Relaxed structures: TiTaMo3

Films of TiTaMo3 with (010) faces were cut to different thicknesses. Each has the bulk's composition, and bare surfaces. Indices refer to the conventional cell of the ordered crystal (Fmm2). The in-plane lattice was held at the bulk's, and all atoms relaxed.

TiTaMo3 (Fmm2), relaxed in PBEsol:
{"group": "Fmm2", "cell": {"a": 3.159, "b": 4.543, "c": 22.008}, "sites": [["Mo", "4a", 0, 0, 0.0001], ["Mo", "4a", 0, 0, 0.5971], ["Mo", "4a", 0, 0, 0.8022], ["Ta", "4a", 0, 0, 0.2002], ["Ti", "4a", 0, 0, 0.4004]]}

The (010) surface of TiTaMo3 (Fmm2), 4.5 Å film, relaxed in r2SCAN:
10
Lattice="11.188 -0.0024 0 -0.4523 3.1514 0 0 0 15.2714" pbc="T T F"
Ti 2.38 0.342 6.502
Ta 6.388 0.917 6.484
Mo 4.124 2.2 6.483
Mo -0.094 1.595 6.733
Mo 8.447 2.82 6.713
Mo 0.133 0.019 8.539
Mo 8.673 1.245 8.559
Mo 4.35 0.624 8.788
Ti 2.153 1.917 8.77
Ta 6.162 2.493 8.787

The (010) surface of TiTaMo3 (Fmm2), 4.5 Å film, relaxed in PBEsol:
10
Lattice="11.1169 -0.0001 0 -0.4488 3.1268 0 0 0 15.2714" pbc="T T F"
Ti 2.348 0.337 6.509
Ta 6.365 0.914 6.492
Mo 4.095 2.183 6.5
Mo -0.107 1.58 6.727
Mo 8.411 2.803 6.709
Mo 0.118 0.017 8.545
Mo 8.635 1.239 8.563
Mo 4.319 0.62 8.771
Ti 2.123 1.9 8.762
Ta 6.141 2.477 8.78

The (010) surface of TiTaMo3 (Fmm2), 6.8 Å film, relaxed in r2SCAN:
15
Lattice="11.188 -0.0024 0 -0.4523 3.1514 0 0 0 17.5429" pbc="T T F"
Ta 6.559 0.941 6.431
Ti 2.212 0.317 6.49
Mo 10.936 1.57 6.623
Mo 4.142 2.203 6.557
Mo 8.58 2.84 6.588
Mo 0.001 0 8.771
Mo 4.378 0.628 8.771
Mo 8.783 1.261 8.771
Ti 1.986 1.893 8.771
Ta 6.333 2.517 8.771
Mo 10.936 1.57 10.92
Mo 4.142 2.203 10.986
Mo 8.58 2.84 10.955
Ti 2.212 0.317 11.053
Ta 6.559 0.941 11.112

The (010) surface of TiTaMo3 (Fmm2), 6.8 Å film, relaxed in PBEsol:
15
Lattice="11.1169 -0.0001 0 -0.4488 3.1268 0 0 0 17.5429" pbc="T T F"
Ta 6.528 0.937 6.443
Ti 2.188 0.314 6.506
Mo 10.875 1.561 6.639
Mo 4.11 2.185 6.595
Mo 8.523 2.819 6.605
Mo 0.009 0.001 8.771
Mo 4.342 0.623 8.771
Mo 8.733 1.253 8.771
Ti 1.969 1.878 8.771
Ta 6.295 2.499 8.771
Mo 10.875 1.561 10.904
Mo 4.11 2.185 10.948
Mo 8.523 2.819 10.937
Ti 2.188 0.314 11.037
Ta 6.528 0.937 11.1

The (010) surface of TiTaMo3 (Fmm2), 9.1 Å film, relaxed in r2SCAN:
20
Lattice="11.188 -0.0024 0 -0.4523 3.1514 0 0 0 19.8143" pbc="T T F"
Ta 6.562 0.942 6.436
Ti 2.179 0.313 6.479
Mo 10.951 1.572 6.625
Mo 4.136 2.202 6.61
Mo 8.599 2.842 6.596
Ti 1.968 1.891 8.74
Ta 6.344 2.519 8.733
Mo 4.364 0.626 8.772
Mo 8.806 1.264 8.751
Mo 10.731 3.148 8.785
Mo 10.958 1.573 11.029
Mo 4.138 2.202 11.042
Ti 2.194 0.315 11.074
Ta 6.57 0.943 11.081
Mo 8.58 2.84 11.064
Mo 4.362 0.626 13.205
Mo 8.825 1.267 13.219
Mo 10.725 3.148 13.189
Ti 1.953 1.888 13.336
Ta 6.335 2.517 13.379

The (010) surface of TiTaMo3 (Fmm2), 9.1 Å film, relaxed in PBEsol:
20
Lattice="11.1169 -0.0001 0 -0.4488 3.1268 0 0 0 19.8143" pbc="T T F"
Ti 2.155 0.309 6.512
Ta 6.533 0.938 6.461
Mo 10.89 1.563 6.649
Mo 4.103 2.185 6.647
Mo 8.541 2.822 6.618
Ta 6.306 2.501 8.742
Mo 0.002 0 8.794
Mo 4.33 0.621 8.782
Mo 8.753 1.256 8.761
Ti 1.951 1.876 8.75
Mo -0.222 1.564 11.02
Mo 4.105 2.185 11.033
Ti 2.176 0.312 11.064
Ta 6.53 0.937 11.072
Mo 8.529 2.82 11.053
Mo 4.328 0.621 13.167
Mo 8.766 1.258 13.196
Mo 10.666 3.126 13.166
Ti 1.931 1.873 13.302
Ta 6.308 2.501 13.353
